Relaxed structures: V2Mo3

In V2Mo3, every V atom was replaced by Nb, Ta or W. Each began in the structure of V2Mo3, and the atoms and the lattice relaxed within its symmetry.

V2Mo3 (R-3m), relaxed in MS1 (VASP):
{"group": "R-3m", "cell": {"a": 4.335, "c": 13.452}, "sites": [["Mo", "3a", 0, 0, 0], ["Mo", "6c", 0, 0, 0.1999], ["V", "6c", 0, 0, 0.3985]]}

V2Mo3 (R-3m), relaxed in r2SCAN+SOC (our DFT code):
{"group": "R-3m", "cell": {"a": 4.338, "c": 13.447}, "sites": [["Mo", "3a", 0, 0, 0], ["Mo", "6c", 0, 0, 0.1994], ["V", "6c", 0, 0, 0.3977]]}

Nb2Mo3 (R-3m), relaxed in MS1 (VASP):
{"group": "R-3m", "cell": {"a": 4.519, "c": 13.903}, "sites": [["Mo", "3a", 0, 0, 0], ["Mo", "6c", 0, 0, 0.1964], ["Nb", "6c", 0, 0, 0.3978]]}

Nb2Mo3 (R-3m), relaxed in r2SCAN+SOC (our DFT code):
{"group": "R-3m", "cell": {"a": 4.524, "c": 13.961}, "sites": [["Mo", "3a", 0, 0, 0], ["Mo", "6c", 0, 0, 0.1962], ["Nb", "6c", 0, 0, 0.3976]]}

Ta2Mo3 (R-3m), relaxed in MS1 (VASP):
{"group": "R-3m", "cell": {"a": 4.503, "c": 13.927}, "sites": [["Mo", "3a", 0, 0, 0], ["Mo", "6c", 0, 0, 0.1958], ["Ta", "6c", 0, 0, 0.3967]]}

Ta2Mo3 (R-3m), relaxed in HSE06 (our DFT code):
{"group": "R-3m", "cell": {"a": 4.494, "c": 14.014}, "sites": [["Mo", "3a", 0, 0, 0], ["Mo", "6c", 0, 0, 0.1944], ["Ta", "6c", 0, 0, 0.3958]]}

W2Mo3 (R-3m), relaxed in r2SCAN (our DFT code):
{"group": "R-3m", "cell": {"a": 4.468, "c": 13.659}, "sites": [["Mo", "3a", 0, 0, 0], ["Mo", "6c", 0, 0, 0.1999], ["W", "6c", 0, 0, 0.3998]]}

W2Mo3 (R-3m), relaxed in PBEsol (our DFT code):
{"group": "R-3m", "cell": {"a": 4.441, "c": 13.586}, "sites": [["Mo", "3a", 0, 0, 0], ["Mo", "6c", 0, 0, 0.1999], ["W", "6c", 0, 0, 0.3998]]}

W2Mo3 (R-3m), relaxed in MS1 (VASP):
{"group": "R-3m", "cell": {"a": 4.456, "c": 13.63}, "sites": [["Mo", "3a", 0, 0, 0], ["Mo", "6c", 0, 0, 0.1999], ["W", "6c", 0, 0, 0.3998]]}

W2Mo3 (R-3m), relaxed in r2SCAN+SOC (our DFT code):
{"group": "R-3m", "cell": {"a": 4.468, "c": 13.665}, "sites": [["Mo", "3a", 0, 0, 0], ["Mo", "6c", 0, 0, 0.1998], ["W", "6c", 0, 0, 0.3998]]}

W2Mo3 (R-3m), relaxed in HSE06 (our DFT code):
{"group": "R-3m", "cell": {"a": 4.448, "c": 13.641}, "sites": [["Mo", "3a", 0, 0, 0], ["Mo", "6c", 0, 0, 0.1996], ["W", "6c", 0, 0, 0.3996]]}

Ta2Mo3 (R-3m), held on the lattice of V2Mo3, relaxed in r2SCAN (our DFT code):
{"group": "R-3m", "cell": {"a": 4.338, "c": 13.446}, "sites": [["Mo", "3a", 0, 0, 0], ["Mo", "6c", 0, 0, 0.1961], ["Ta", "6c", 0, 0, 0.3972]]}

Ta2Mo3 (R-3m), held on the lattice of V2Mo3, relaxed in PBEsol (our DFT code):
{"group": "R-3m", "cell": {"a": 4.312, "c": 13.33}, "sites": [["Mo", "3a", 0, 0, 0], ["Mo", "6c", 0, 0, 0.1965], ["Ta", "6c", 0, 0, 0.3976]]}

Ta2Mo3 (R-3m), held on the lattice of V2Mo3, relaxed in MS1 (VASP):
{"group": "R-3m", "cell": {"a": 4.335, "c": 13.456}, "sites": [["Mo", "3a", 0, 0, 0], ["Mo", "6c", 0, 0, 0.1966], ["Ta", "6c", 0, 0, 0.3975]]}

Ta2Mo3 (R-3m), held on the lattice of V2Mo3, relaxed in r2SCAN+SOC (our DFT code):
{"group": "R-3m", "cell": {"a": 4.338, "c": 13.447}, "sites": [["Mo", "3a", 0, 0, 0], ["Mo", "6c", 0, 0, 0.196], ["Ta", "6c", 0, 0, 0.3971]]}

Ta2Mo3 (R-3m), held on the lattice of V2Mo3, relaxed in HSE06 (our DFT code):
{"group": "R-3m", "cell": {"a": 4.286, "c": 13.575}, "sites": [["Mo", "3a", 0, 0, 0], ["Mo", "6c", 0, 0, 0.1954], ["Ta", "6c", 0, 0, 0.397]]}
